Relaxed structures: Hf3TiC2N2

In Hf3TiC2N2, one N atom in 8 (next to 2 Hf and 4 Ti) was replaced by S, Cl or Se. All runs used one cell of 32 atoms, in which the atoms and the lattice relaxed.

Cl substituting for N (next to 2 Hf and 4 Ti) in Hf3TiC2N2 (P4mm), 1 in 8, relaxed in PBE:
{"group": "I4mm", "cell": {"a": 6.486, "c": 18.383}, "sites": [["C", "2a", 0, 0, 0.2485], ["C", "2a", 0, 0, 0.7527], ["C", "4b", 0, 0.5, 0.2525], ["C", "8c", 0.2494, 0.2494, 0.6201], ["Cl", "2a", 0, 0, 0.4979], ["Hf", "2a", 0, 0, 0.125], ["Hf", "2a", 0, 0, 0.3632], ["Hf", "2a", 0, 0, 0.6329], ["Hf", "2a", 0, 0, 0.8748], ["Hf", "4b", 0, 0.5, 0.1215], ["Hf", "4b", 0, 0.5, 0.3771], ["Hf", "8c", 0.2496, 0.2496, 0.7479], ["N", "2a", 0, 0, 0.9999], ["N", "4b", 0, 0.5, 0.4991], ["N", "8c", 0.2476, 0.2476, 0.3789], ["Ti", "8c", 0.222, 0.222, 0.0043]]}

Se substituting for N (next to 2 Hf and 4 Ti) in Hf3TiC2N2 (P4mm), 1 in 8, relaxed in PBE:
{"group": "I4mm", "cell": {"a": 6.493, "c": 18.496}, "sites": [["C", "2a", 0, 0, 0.2478], ["C", "2a", 0, 0, 0.7534], ["C", "4b", 0, 0.5, 0.2527], ["C", "8c", 0.2496, 0.2496, 0.1214], ["Hf", "2a", 0, 0, 0.1248], ["Hf", "2a", 0, 0, 0.3627], ["Hf", "2a", 0, 0, 0.6319], ["Hf", "2a", 0, 0, 0.8743], ["Hf", "4b", 0, 0.5, 0.1216], ["Hf", "4b", 0, 0.5, 0.377], ["Hf", "8c", 0.25, 0.25, 0.2473], ["N", "2a", 0, 0, 0.9989], ["N", "4b", 0, 0.5, 0.4998], ["N", "8c", 0.2497, 0.2497, 0.8771], ["Se", "2a", 0, 0, 0.4973], ["Ti", "8c", 0.2241, 0.2241, 0.0059]]}
